Relaxed structures: Zn3S2Te

In Zn3S2Te, every Zn atom was replaced by Cd or Hg. Each began in the structure of Zn3S2Te, and the atoms and the lattice relaxed within its symmetry.

Zn3S2Te (Imm2), relaxed in r2SCAN (our DFT code):
{"group": "Imm2", "cell": {"a": 3.99, "b": 11.958, "c": 5.604}, "sites": [["S", "4d", 0, 0.1702, 0.2506], ["Te", "2b", 0, 0.5, 0.247], ["Zn", "2a", 0, 0, 0.0419], ["Zn", "4d", 0, 0.3194, 0.98]]}

Zn3S2Te (Imm2), relaxed in PBEsol (our DFT code):
{"group": "Imm2", "cell": {"a": 3.96, "b": 11.873, "c": 5.568}, "sites": [["S", "4d", 0, 0.1702, 0.7492], ["Te", "2b", 0, 0.5, 0.7533], ["Zn", "2a", 0, 0, 0.9575], ["Zn", "4d", 0, 0.3193, 0.0203]]}

Zn3S2Te (Imm2), relaxed in MS1 (VASP):
{"group": "Imm2", "cell": {"a": 4.003, "b": 11.989, "c": 5.629}, "sites": [["S", "4d", 0, 0.1697, 0.2503], ["Te", "2b", 0, 0.5, 0.2466], ["Zn", "2a", 0, 0, 0.038], ["Zn", "4d", 0, 0.3198, 0.9824]]}

Zn3S2Te (Imm2), relaxed in LDA (CP2K):
{"group": "Imm2", "cell": {"a": 3.929, "b": 11.777, "c": 5.521}, "sites": [["S", "4d", 0, 0.1703, 0.2508], ["Te", "2b", 0, 0.5, 0.2467], ["Zn", "2a", 0, 0, 0.0433], ["Zn", "4d", 0, 0.3191, 0.9792]]}

Cd3S2Te (Imm2), relaxed in r2SCAN (our DFT code):
{"group": "Imm2", "cell": {"a": 4.321, "b": 12.966, "c": 6.068}, "sites": [["Cd", "2a", 0, 0, 0.039], ["Cd", "4d", 0, 0.3206, 0.9811], ["S", "4d", 0, 0.1701, 0.2516], ["Te", "2b", 0, 0.5, 0.2457]]}

Cd3S2Te (Imm2), relaxed in PBEsol (our DFT code):
{"group": "Imm2", "cell": {"a": 4.276, "b": 12.836, "c": 6.018}, "sites": [["Cd", "2a", 0, 0, 0.039], ["Cd", "4d", 0, 0.3206, 0.9812], ["S", "4d", 0, 0.17, 0.2516], ["Te", "2b", 0, 0.5, 0.2454]]}

Cd3S2Te (Imm2), relaxed in MS1 (VASP):
{"group": "Imm2", "cell": {"a": 4.33, "b": 12.995, "c": 6.103}, "sites": [["Cd", "2a", 0, 0, 0.0347], ["Cd", "4d", 0, 0.3219, 0.9834], ["S", "4d", 0, 0.1697, 0.2512], ["Te", "2b", 0, 0.5, 0.2463]]}

Cd3S2Te (Imm2), relaxed in LDA (CP2K):
{"group": "Imm2", "cell": {"a": 4.258, "b": 12.769, "c": 5.986}, "sites": [["Cd", "2a", 0, 0, 0.0379], ["Cd", "4d", 0, 0.3208, 0.9817], ["S", "4d", 0, 0.1698, 0.2517], ["Te", "2b", 0, 0.5, 0.2453]]}

Hg3S2Te (Imm2), relaxed in PBEsol (our DFT code):
{"group": "Imm2", "cell": {"a": 4.304, "b": 12.93, "c": 6.066}, "sites": [["Hg", "2a", 0, 0, 0.0379], ["Hg", "4d", 0, 0.3223, 0.9826], ["S", "4d", 0, 0.1699, 0.2503], ["Te", "2b", 0, 0.5, 0.2462]]}

Hg3S2Te (Imm2), relaxed in LDA (CP2K):
{"group": "Imm2", "cell": {"a": 4.276, "b": 12.842, "c": 6.015}, "sites": [["Hg", "2a", 0, 0, 0.961], ["Hg", "4d", 0, 0.3216, 0.018], ["S", "4d", 0, 0.1698, 0.7493], ["Te", "2b", 0, 0.5, 0.7544]]}
